Relaxed structures: SnSiC2

In SnSiC2, every Sn atom was replaced by Hf or Ta. Each began in the structure of SnSiC2, and the atoms and the lattice relaxed within its symmetry.

HfSiC2 (Pmm2), unstable to distortion according to a learned potential, relaxed in rev-vdW-DF2 (VASP):
{"group": "Pmm2", "cell": {"a": 2.65, "b": 3.066, "c": 6.124}, "sites": [["C", "1a", 0, 0, 0.0788], ["C", "1c", 0.5, 0, 0.2003], ["Hf", "1b", 0, 0.5, 0.8038], ["Si", "1d", 0.5, 0.5, 0.4172]]}
